Relaxed structures: TiAl

In TiAl, every Al atom was replaced by Si, Ge or Ag. Each began in the structure of TiAl, and the atoms and the lattice relaxed within its symmetry.

TiGe (P4/mmm), unstable to distortion according to a learned potential, relaxed in LDA (GPAW):
{"group": "P4/mmm", "cell": {"a": 2.816, "c": 3.752}, "sites": [["Ge", "1d", 0.5, 0.5, 0.5], ["Ti", "1a", 0, 0, 0]]}

TiAg (P4/mmm), relaxed in LDA (GPAW):
{"group": "P4/mmm", "cell": {"a": 2.738, "c": 4.177}, "sites": [["Ag", "1d", 0.5, 0.5, 0.5], ["Ti", "1a", 0, 0, 0]]}

TiAg (P4/mmm), relaxed in OFR2 (VASP):
{"group": "P4/mmm", "cell": {"a": 2.804, "c": 4.183}, "sites": [["Ag", "1d", 0.5, 0.5, 0.5], ["Ti", "1a", 0, 0, 0]]}

TiAg (P4/mmm), relaxed in rev-vdW-DF2 (CP2K):
{"group": "P4/mmm", "cell": {"a": 2.81, "c": 4.264}, "sites": [["Ag", "1d", 0.5, 0.5, 0.5], ["Ti", "1a", 0, 0, 0]]}
